Relaxed structures: ThPd

In ThPd, one Pd atom in 16 was replaced by Ag, Pt or Au. All runs used one cell of 32 atoms, in which the atoms and the lattice relaxed.

Ag substituting for Pd in ThPd (Pnma), 1 in 16, relaxed in r2SCAN:
32
Lattice="-7.2983 0 -5.8802 7.2914 0 -5.8715 -0.0035 -9.1645 -5.8758" pbc="T T T"
Pd 0.396 -8.019 -15.586
Th -2.309 -8.019 -13.919
Pd -0.337 -5.723 -13.823
Th 1.292 -8.019 -12.575
Pd 3.284 -5.725 -12.603
Th 1.314 -3.409 -12.568
Ag -3.348 -8.019 -10.933
Pd 3.974 -8.019 -10.871
Th -1.285 -5.674 -10.935
Pd -3.302 -3.431 -10.876
Th -1.318 -1.143 -10.925
Pd 0.307 -8.019 -9.713
Pd 0.33 -3.441 -9.674
Th -4.979 -5.668 -9.608
Th 2.324 -5.727 -9.638
Th 2.316 -1.205 -9.604
Th -2.345 -8.019 -7.951
Th -2.342 -3.438 -7.98
Th 4.953 -3.435 -7.975
Pd -0.362 -5.732 -7.943
Pd -0.333 -1.15 -7.947
Pd -3.988 -1.129 -6.751
Th 1.271 -8.019 -6.739
Pd 3.307 -5.745 -6.747
Th 1.318 -3.464 -6.692
Pd 3.287 -1.149 -6.727
Th -1.282 -1.199 -5.059
Th -1.315 -5.73 -5.049
Pd -3.298 -3.443 -5
Pd 0.333 -3.432 -3.798
Th 2.328 -1.147 -3.762
Pd -0.358 -1.141 -2.068

Ag substituting for Pd in ThPd (Pnma), 1 in 16, relaxed in PBEsol:
32
Lattice="-7.1913 0 -5.8245 7.1817 0 -5.8126 -0.0048 -9.0576 -5.8185" pbc="T T T"
Pd 0.38 -7.925 -15.418
Th -2.291 -7.925 -13.793
Pd -0.323 -5.661 -13.7
Pd 3.243 -5.658 -12.468
Th 1.261 -7.925 -12.442
Th 1.281 -3.37 -12.436
Ag -3.3 -7.925 -10.835
Pd 3.898 -7.925 -10.783
Th -1.262 -5.606 -10.837
Pd -3.268 -3.39 -10.786
Th -1.292 -1.127 -10.829
Pd 0.282 -7.925 -9.603
Pd 0.313 -3.398 -9.563
Th 2.295 -5.663 -9.533
Th -4.895 -5.603 -9.51
Th 2.292 -1.19 -9.504
Th -2.322 -7.925 -7.886
Pd -0.349 -5.664 -7.881
Th -2.318 -3.394 -7.913
Th 4.869 -3.4 -7.907
Pd -0.318 -1.132 -7.882
Th 1.245 -7.925 -6.663
Pd 3.268 -5.676 -6.665
Pd -3.918 -1.117 -6.671
Th 1.286 -3.423 -6.617
Pd 3.248 -1.136 -6.649
Th -1.287 -5.666 -5.01
Pd -3.264 -3.403 -4.968
Th -1.257 -1.187 -5.018
Pd 0.318 -3.395 -3.744
Th 2.3 -1.131 -3.714
Pd -0.344 -1.13 -2.063

Pt substituting for Pd in ThPd (Pnma), 1 in 16, relaxed in r2SCAN:
32
Lattice="-7.3259 0 -5.8521 7.3151 0 -5.8388 -0.0054 -9.1357 -5.8454" pbc="T T T"
Pd 0.287 -7.994 -15.483
Th -2.364 -7.994 -13.78
Pd -0.369 -5.712 -13.732
Pd 3.302 -5.71 -12.574
Th 1.311 -7.994 -12.505
Th 1.308 -3.433 -12.52
Th -1.337 -5.719 -10.862
Th -1.333 -1.156 -10.872
Pt -3.299 -7.994 -10.78
Pd 4.009 -7.994 -10.817
Pd -3.332 -3.433 -10.822
Pd 0.363 -7.994 -9.628
Th -4.992 -5.74 -9.607
Th 2.335 -5.709 -9.593
Pd 0.35 -3.422 -9.648
Th 2.329 -1.111 -9.6
Th -2.347 -3.425 -7.952
Th -2.342 -7.994 -7.948
Pd -0.349 -5.708 -7.89
Th 4.974 -3.427 -7.946
Pd -0.364 -1.139 -7.887
Th 1.331 -7.994 -6.656
Pd 3.303 -5.698 -6.73
Th 1.313 -3.419 -6.674
Pd -4.018 -1.154 -6.737
Pd 3.307 -1.142 -6.729
Th -1.328 -5.696 -5.026
Pd -3.327 -3.419 -4.976
Th -1.331 -1.133 -5.016
Pd 0.355 -3.429 -3.802
Th 2.341 -1.143 -3.748
Pd -0.344 -1.144 -2.044

Pt substituting for Pd in ThPd (Pnma), 1 in 16, relaxed in PBEsol:
32
Lattice="-7.2154 0 -5.7907 7.2055 0 -5.7784 -0.005 -9.0392 -5.7845" pbc="T T T"
Pd 0.272 -7.909 -15.305
Th -2.335 -7.909 -13.651
Pd -0.35 -5.65 -13.606
Th 1.282 -7.909 -12.365
Pd 3.266 -5.65 -12.425
Th 1.281 -3.395 -12.376
Th -1.306 -5.654 -10.761
Th -1.304 -1.144 -10.769
Pt -3.263 -7.909 -10.69
Pd 3.937 -7.909 -10.722
Pd -3.296 -3.395 -10.726
Pd 0.341 -7.909 -9.514
Th -4.908 -5.677 -9.492
Th 2.309 -5.651 -9.482
Pd 0.333 -3.387 -9.529
Th 2.302 -1.102 -9.486
Th -2.313 -7.909 -7.875
Th -2.32 -3.391 -7.881
Th 4.89 -3.388 -7.875
Pd -0.329 -5.649 -7.824
Pd -0.345 -1.13 -7.822
Th 1.299 -7.909 -6.576
Pd 3.268 -5.639 -6.643
Th 1.286 -3.385 -6.591
Pd -3.942 -1.14 -6.649
Pd 3.271 -1.13 -6.641
Th -1.299 -5.635 -4.984
Th -1.301 -1.126 -4.977
Pd -3.291 -3.384 -4.941
Pd 0.338 -3.392 -3.744
Th 2.314 -1.129 -3.697
Pd -0.324 -1.131 -2.039

Au substituting for Pd in ThPd (Pnma), 1 in 16, relaxed in r2SCAN:
32
Lattice="-7.3176 0 -5.8724 7.3084 0 -5.861 -0.0046 -9.1523 -5.8667" pbc="T T T"
Pd 0.342 -8.008 -15.547
Th -2.332 -8.008 -13.881
Pd -0.35 -5.718 -13.786
Th 1.299 -8.008 -12.55
Pd 3.292 -5.716 -12.603
Th 1.313 -3.407 -12.554
Au -3.32 -8.008 -10.882
Pd 3.997 -8.008 -10.866
Th -1.298 -5.672 -10.91
Pd -3.324 -3.435 -10.863
Th -1.327 -1.154 -10.909
Pd 0.328 -8.008 -9.686
Pd 0.34 -3.435 -9.66
Th -5.001 -5.692 -9.607
Th 2.331 -5.722 -9.629
Th 2.312 -1.172 -9.601
Th -2.349 -3.432 -7.974
Th 4.964 -3.432 -7.968
Th -2.342 -8.008 -7.944
Pd -0.36 -5.728 -7.926
Pd -0.346 -1.146 -7.919
Pd 3.31 -5.722 -6.752
Pd -4.003 -1.142 -6.758
Th 1.299 -8.008 -6.708
Th 1.317 -3.457 -6.687
Pd 3.297 -1.148 -6.736
Th -1.322 -5.71 -5.042
Pd -3.32 -3.43 -4.996
Th -1.294 -1.192 -5.043
Pd 0.345 -3.43 -3.793
Th 2.336 -1.142 -3.762
Pd -0.355 -1.136 -2.059

Au substituting for Pd in ThPd (Pnma), 1 in 16, relaxed in PBEsol:
32
Lattice="-7.2076 0 -5.8199 7.1945 0 -5.8036 -0.0065 -9.0487 -5.8117" pbc="T T T"
Pd 0.328 -7.918 -15.389
Th -2.311 -7.918 -13.765
Pd -0.337 -5.655 -13.673
Pd 3.248 -5.652 -12.466
Th 1.264 -7.918 -12.423
Th 1.279 -3.37 -12.425
Au -3.281 -7.918 -10.796
Pd 3.915 -7.918 -10.778
Th -1.274 -5.607 -10.818
Pd -3.289 -3.394 -10.778
Th -1.301 -1.139 -10.817
Pd 0.302 -7.918 -9.581
Pd 0.32 -3.394 -9.553
Th 2.3 -5.658 -9.526
Th -4.914 -5.625 -9.509
Th 2.287 -1.161 -9.501
Th -2.319 -7.918 -7.881
Pd -0.346 -5.661 -7.867
Th -2.324 -3.393 -7.91
Th 4.877 -3.394 -7.902
Pd -0.331 -1.132 -7.861
Pd 3.271 -5.658 -6.671
Pd -3.931 -1.129 -6.68
Pd 3.255 -1.135 -6.654
Th 1.265 -7.918 -6.638
Th 1.286 -3.417 -6.613
Th -1.295 -5.648 -5.005
Pd -3.282 -3.393 -4.966
Th -1.268 -1.179 -5.006
Pd 0.326 -3.393 -3.741
Th 2.306 -1.129 -3.715
Pd -0.339 -1.125 -2.055
